Relaxed structures: PtPdNi3

One point defect at a time was put into PtPdNi3: Ni vacancy (next to 7 Ni, 2 Pd and 3 Pt); Pt-on-Ni antisite (next to 5 Ni, 5 Pd and 1 Pt); Pd-on-Ni antisite (next to 10 Ni and 2 Pt). The perfect cell has 30 atoms. Its lattice was held, and the atoms relaxed.

PtPdNi3 (C2/m), spin-polarized, relaxed in r2SCAN:
{"group": "C2/m", "cell": {"a": 8.458, "b": 2.655, "c": 11.403, "beta": 93.91}, "sites": [["Ni", "4i", 0.0967, 0, 0.1349], ["Ni", "4i", 0.1323, 0.5, 0.9587], ["Ni", "4i", 0.1479, 0, 0.5438], ["Pd", "4i", 0.0696, 0.5, 0.3529], ["Pt", "4i", 0.1714, 0, 0.7722]]}

PtPdNi3 (C2/m), spin-polarized, relaxed in PBEsol:
{"group": "C2/m", "cell": {"a": 8.451, "b": 2.636, "c": 11.244, "beta": 94.4}, "sites": [["Ni", "4i", 0.0935, 0, 0.1361], ["Ni", "4i", 0.1333, 0.5, 0.96], ["Ni", "4i", 0.1465, 0, 0.544], ["Pd", "4i", 0.0712, 0.5, 0.3516], ["Pt", "4i", 0.1716, 0, 0.7714]]}

A neutral Ni vacancy (next to 7 Ni, 2 Pd and 3 Pt) in PtPdNi3 (C2/m), 30-atom cell, spin-polarized, relaxed in r2SCAN:
29
Lattice="-4.2287 -3.9819 -0.0183 -4.2287 3.9819 -0.0183 0.8273 0 -11.3734" pbc="T T T"
Ni -4.548 -2.639 -10.915
Ni -4.54 0 -10.943
Ni -4.548 2.639 -10.915
Ni -2.703 -1.312 -9.841
Ni -2.703 1.312 -9.841
Pt -5.078 -1.309 -8.846
Pt -0.78 0 -8.817
Pt -5.078 1.309 -8.846
Pd -3.113 -2.652 -7.391
Pd -3.108 0 -7.403
Pd -3.113 2.652 -7.391
Ni -5.037 -1.314 -6.229
Ni -0.794 0 -6.201
Ni -5.037 1.314 -6.229
Ni -2.6 -1.322 -5.204
Ni -6.836 0 -5.229
Ni -2.6 1.322 -5.204
Pd -4.516 -2.656 -4.04
Pd -4.526 0 -4.032
Pd -4.516 2.656 -4.04
Pt -2.58 -1.331 -2.595
Pt -6.818 0 -2.599
Pt -2.58 1.331 -2.595
Ni -4.92 -1.337 -1.558
Ni -4.92 1.337 -1.558
Ni -0.694 0 -1.506
Ni -3.067 0 -0.463
Ni -3.074 -2.683 -0.429
Ni -3.074 2.683 -0.429

A neutral Ni vacancy (next to 7 Ni, 2 Pd and 3 Pt) in PtPdNi3 (C2/m), 30-atom cell, spin-polarized, relaxed in PBEsol:
29
Lattice="-4.2253 -3.9547 -0.0024 -4.2253 3.9547 -0.0024 0.8685 0 -11.2101" pbc="T T T"
Ni -4.491 0 -10.778
Ni -4.506 -2.627 -10.748
Ni -4.506 2.627 -10.748
Ni -2.692 -1.296 -9.671
Ni -2.692 1.296 -9.671
Pt -5.053 -1.3 -8.694
Pt -0.74 0 -8.672
Pt -5.053 1.3 -8.694
Pd -3.073 -2.634 -7.286
Pd -3.067 0 -7.296
Pd -3.073 2.634 -7.286
Ni -4.999 -1.31 -6.127
Ni -0.763 0 -6.109
Ni -4.999 1.31 -6.127
Ni -2.593 -1.317 -5.12
Ni -6.819 0 -5.124
Ni -2.593 1.317 -5.12
Pd -4.518 -2.637 -3.95
Pd -4.523 0 -3.944
Pd -4.518 2.637 -3.95
Pt -2.572 -1.325 -2.557
Pt -2.572 1.325 -2.557
Pt -6.801 0 -2.541
Ni -4.885 -1.33 -1.525
Ni -0.666 0 -1.501
Ni -4.885 1.33 -1.525
Ni -3.064 -2.663 -0.389
Ni -3.045 0 -0.438
Ni -3.064 2.663 -0.389

A neutral Pt-on-Ni antisite (next to 5 Ni, 5 Pd and 1 Pt) in PtPdNi3 (C2/m), 30-atom cell, spin-polarized, relaxed in r2SCAN:
30
Lattice="-4.2287 -3.9819 -0.0183 -4.2287 3.9819 -0.0183 0.8273 0 -11.3734" pbc="T T T"
Ni -4.562 -2.66 -10.93
Ni -4.555 0 -10.938
Ni -4.562 2.66 -10.93
Ni -2.694 -1.328 -9.858
Ni -6.928 0 -9.875
Ni -2.694 1.328 -9.858
Pt -5.029 -1.323 -8.831
Pt -0.825 0 -8.795
Pt -5.029 1.323 -8.831
Pd -3.098 -2.639 -7.46
Pd -3.098 2.639 -7.46
Pd -3.109 0 -7.369
Ni -4.983 -1.395 -6.236
Ni -0.794 0 -6.201
Ni -4.983 1.395 -6.236
Ni -2.605 -1.318 -5.207
Pt -6.817 0 -5.243
Ni -2.605 1.318 -5.207
Pd -4.575 -2.647 -3.977
Pd -4.483 0 -4
Pd -4.575 2.647 -3.977
Pt -2.603 -1.329 -2.576
Pt -6.816 0 -2.571
Pt -2.603 1.329 -2.576
Ni -4.935 -1.337 -1.54
Ni -0.711 0 -1.524
Ni -4.935 1.337 -1.54
Ni -3.08 -2.654 -0.466
Ni -3.084 0 -0.471
Ni -3.08 2.654 -0.466

A neutral Pt-on-Ni antisite (next to 5 Ni, 5 Pd and 1 Pt) in PtPdNi3 (C2/m), 30-atom cell, spin-polarized, relaxed in PBEsol:
30
Lattice="-4.2253 -3.9547 -0.0024 -4.2253 3.9547 -0.0024 0.8685 0 -11.2101" pbc="T T T"
Ni -4.522 -2.641 -10.764
Ni -4.52 0 -10.778
Ni -4.522 2.641 -10.764
Ni -2.69 -1.311 -9.693
Ni -6.92 0 -9.696
Ni -2.69 1.311 -9.693
Pt -5.004 -1.314 -8.676
Pt -0.8 0 -8.653
Pt -5.004 1.314 -8.676
Pd -3.059 -2.62 -7.351
Pd -3.059 2.62 -7.351
Pd -3.07 0 -7.27
Ni -4.955 -1.379 -6.123
Ni -0.771 0 -6.105
Ni -4.955 1.379 -6.123
Ni -2.595 -1.315 -5.118
Pt -6.802 0 -5.134
Ni -2.595 1.315 -5.118
Pd -4.557 -2.63 -3.897
Pd -4.472 0 -3.919
Pd -4.557 2.63 -3.897
Pt -2.581 -1.321 -2.542
Pt -6.791 0 -2.505
Pt -2.581 1.321 -2.542
Ni -4.892 -1.328 -1.512
Ni -0.674 0 -1.508
Ni -4.892 1.328 -1.512
Ni -3.068 -2.629 -0.43
Ni -3.066 0 -0.443
Ni -3.068 2.629 -0.43

A neutral Pd-on-Ni antisite (next to 10 Ni and 2 Pt) in PtPdNi3 (C2/m), 30-atom cell, spin-polarized, relaxed in r2SCAN:
30
Lattice="-4.2287 -3.9819 -0.0183 -4.2287 3.9819 -0.0183 0.8273 0 -11.3734" pbc="T T T"
Pd -4.544 0 -10.987
Ni -4.56 -2.666 -10.918
Ni -4.56 2.666 -10.918
Ni -6.934 0 -9.855
Ni -2.679 -1.353 -9.82
Ni -2.679 1.353 -9.82
Pt -0.803 0 -8.781
Pt -5.048 -1.333 -8.743
Pt -5.048 1.333 -8.743
Pd -3.092 0 -7.37
Pd -3.112 -2.657 -7.348
Pd -3.112 2.657 -7.348
Ni -5.028 -1.319 -6.191
Ni -0.798 0 -6.187
Ni -5.028 1.319 -6.191
Ni -2.598 -1.316 -5.202
Ni -6.829 0 -5.205
Ni -2.598 1.316 -5.202
Pd -4.523 -2.658 -4.041
Pd -4.531 0 -4.036
Pd -4.523 2.658 -4.041
Pt -2.594 -1.324 -2.631
Pt -6.819 0 -2.617
Pt -2.594 1.324 -2.631
Ni -4.924 -1.391 -1.637
Ni -4.924 1.391 -1.637
Ni -0.707 0 -1.549
Ni -3.123 -2.618 -0.5
Ni -3.014 0 -0.501
Ni -3.123 2.618 -0.5

A neutral Pd-on-Ni antisite (next to 10 Ni and 2 Pt) in PtPdNi3 (C2/m), 30-atom cell, spin-polarized, relaxed in PBEsol:
30
Lattice="-4.2253 -3.9547 -0.0024 -4.2253 3.9547 -0.0024 0.8685 0 -11.2101" pbc="T T T"
Ni -4.526 -2.646 -10.755
Pd -4.525 0 -10.817
Ni -4.526 2.646 -10.755
Ni -2.662 -1.339 -9.654
Ni -6.913 0 -9.68
Ni -2.662 1.339 -9.654
Pt -5.007 -1.327 -8.59
Pt -0.769 0 -8.638
Pt -5.007 1.327 -8.59
Pd -3.05 0 -7.267
Pd -3.061 -2.639 -7.245
Pd -3.061 2.639 -7.245
Ni -4.989 -1.312 -6.08
Ni -0.764 0 -6.097
Ni -4.989 1.312 -6.08
Ni -2.589 -1.31 -5.117
Ni -6.813 0 -5.1
Ni -2.589 1.31 -5.117
Pd -4.514 -2.641 -3.955
Pd -4.514 2.641 -3.955
Pd -4.528 0 -3.941
Pt -2.573 -1.315 -2.593
Pt -2.573 1.315 -2.593
Pt -6.807 0 -2.549
Ni -4.888 -1.368 -1.609
Ni -4.888 1.368 -1.609
Ni -0.682 0 -1.53
Ni -3.121 -2.59 -0.468
Ni -3.021 0 -0.472
Ni -3.121 2.59 -0.468
